Crystal record: Ti4TeO3 (P-6m2)

Ti4TeO3 was modelled from Ti4TeS3 (P-6m2; itself made from TiS by substitution) by replacing S by O.

We optimised the atoms and lattice with plane-wave PBE in GPAW, keeping the symmetry. For comparison we relaxed it with PBE+U (VASP; U = 3 eV on Ti d) and the machine-learned potential SevenNet-0.

Computing times, on virtual CPUs of a shared server
Method | k-points | One run
PBE (GPAW) | 15×15×3 | 4.1 min on 2 CPUs
PBE+U (VASP) | 15×15×3 | not given
r2SCAN (VASP) | 15×15×3 | not given
SevenNet-0 | n/a | under 1 s on 1 CPU
One run is the wall time to compute the 8-atom cell from scratch, at fixed geometry with those k-points, plus any analysis of its bands, orbitals and charges, which differs between methods.

A machine-learned potential finds that this structure, once disturbed, distorts and gains at least 177 meV per atom. The density of states is a broadened average over interpolated bands, and can be 20% or more from the value at the Fermi level itself.

The crystal is hexagonal, P-6m2 (No. 187), with a = 3.007 Å, c = 12.595 Å. Its sites are O 2h (1/3, 2/3, 0.2844), 1f (2/3, 1/3, 1/2); Ti 2g (0, 0, 0.3904), 2g (0, 0, 0.1713); Te 1e (2/3, 1/3, 0).

At 0 K, SevenNet-0 finds it unstable, with imaginary vibration in a supercell of 32 atoms (down to 36i cm⁻¹).

Method | Formation energy (eV/atom) | Volume per atom (Å³) | Bulk modulus (GPa) | Density of states at E_F (states/eV per atom)
PBE | −1.597 | 12.33 | n/a | 0.91
PBE+U | n/a | 12.86 | n/a | 0.99
SevenNet-0 | −1.747 | 12.51 | 163 | n/a

It has no band gap in PBE, and the states at the Fermi level are mainly Ti d. The tight-binding model GFN1-xTB has no result, as it relaxes the parent to another structure.